Relaxed structures: W2MoReTe8

Biaxial strain was applied to W2MoReTe8 in the (001) plane. Positive strain is tensile. Indices refer to the conventional cell of the ordered crystal (Pm). The atoms and the rest of the lattice relaxed, so that the only stress is the imposed one.

W2MoReTe8 (Pm), -1.6% biaxial strain in the (001) plane, relaxed in PBE+D3(BJ) (VASP):
{"group": "Pm", "cell": {"a": 6.181, "b": 3.395, "c": 13.923, "beta": 92.8}, "sites": [["Mo", "1b", 0.936, 0.5, 0.4855], ["Re", "1b", 0.4294, 0.5, 0.998], ["Te", "1a", 0.1987, 0, 0.5999], ["Te", "1a", 0.3333, 0, 0.1418], ["Te", "1a", 0.6582, 0, 0.8861], ["Te", "1a", 0.8189, 0, 0.3413], ["Te", "1b", 0.1556, 0.5, 0.8428], ["Te", "1b", 0.3148, 0.5, 0.3851], ["Te", "1b", 0.6947, 0.5, 0.644], ["Te", "1b", 0.8227, 0.5, 0.0993], ["W", "1a", 0.0597, 0, 0.9863], ["W", "1a", 0.5778, 0, 0.4994]]}

W2MoReTe8 (Pm), -0.8% biaxial strain in the (001) plane, relaxed in PBE+D3(BJ) (VASP):
{"group": "Pm", "cell": {"a": 6.231, "b": 3.423, "c": 13.807, "beta": 93.92}, "sites": [["Mo", "1b", 0.9339, 0.5, 0.4856], ["Re", "1b", 0.4315, 0.5, 0.9983], ["Te", "1a", 0.2015, 0, 0.5999], ["Te", "1a", 0.3407, 0, 0.1423], ["Te", "1a", 0.6549, 0, 0.8862], ["Te", "1a", 0.8119, 0, 0.3409], ["Te", "1b", 0.1518, 0.5, 0.8422], ["Te", "1b", 0.3088, 0.5, 0.3851], ["Te", "1b", 0.6982, 0.5, 0.6445], ["Te", "1b", 0.8293, 0.5, 0.0992], ["W", "1a", 0.0611, 0, 0.9861], ["W", "1a", 0.5764, 0, 0.4993]]}

W2MoReTe8 (Pm), +0.8% biaxial strain in the (001) plane, relaxed in PBE+D3(BJ) (VASP):
{"group": "Pm", "cell": {"a": 6.332, "b": 3.478, "c": 13.487, "beta": 94.59}, "sites": [["Mo", "1b", 0.9345, 0.5, 0.4856], ["Re", "1b", 0.4312, 0.5, 0.9989], ["Te", "1a", 0.2035, 0, 0.5994], ["Te", "1a", 0.3427, 0, 0.1445], ["Te", "1a", 0.6511, 0, 0.8865], ["Te", "1a", 0.8106, 0, 0.3388], ["Te", "1b", 0.1488, 0.5, 0.8405], ["Te", "1b", 0.3083, 0.5, 0.3853], ["Te", "1b", 0.7006, 0.5, 0.646], ["Te", "1b", 0.8312, 0.5, 0.0991], ["W", "1a", 0.0601, 0, 0.986], ["W", "1a", 0.5775, 0, 0.4988]]}

W2MoReTe8 (Pm), +1.6% biaxial strain in the (001) plane, relaxed in PBE+D3(BJ) (VASP):
{"group": "Pm", "cell": {"a": 6.382, "b": 3.506, "c": 13.349, "beta": 94.74}, "sites": [["Mo", "1b", 0.935, 0.5, 0.4855], ["Re", "1b", 0.431, 0.5, 0.9992], ["Te", "1a", 0.2041, 0, 0.5991], ["Te", "1a", 0.3427, 0, 0.1453], ["Te", "1a", 0.65, 0, 0.8868], ["Te", "1a", 0.811, 0, 0.3379], ["Te", "1b", 0.1482, 0.5, 0.84], ["Te", "1b", 0.3087, 0.5, 0.3854], ["Te", "1b", 0.701, 0.5, 0.6464], ["Te", "1b", 0.8311, 0.5, 0.0991], ["W", "1a", 0.0594, 0, 0.9862], ["W", "1a", 0.5779, 0, 0.4984]]}

W2MoReTe8 (Pm), +1.6% biaxial strain in the (001) plane, other dimensions held, relaxed in PBE+D3(BJ) (VASP):
{"group": "Pm", "cell": {"a": 6.382, "b": 3.506, "c": 13.657, "beta": 94.34}, "sites": [["Mo", "1b", 0.9339, 0.5, 0.4854], ["Re", "1b", 0.4316, 0.5, 0.9988], ["Te", "1a", 0.2017, 0, 0.5976], ["Te", "1a", 0.3422, 0, 0.1419], ["Te", "1a", 0.6524, 0, 0.8883], ["Te", "1a", 0.8117, 0, 0.341], ["Te", "1b", 0.15, 0.5, 0.8433], ["Te", "1b", 0.3098, 0.5, 0.3869], ["Te", "1b", 0.6987, 0.5, 0.6435], ["Te", "1b", 0.8302, 0.5, 0.0977], ["W", "1a", 0.0604, 0, 0.9864], ["W", "1a", 0.5773, 0, 0.4987]]}
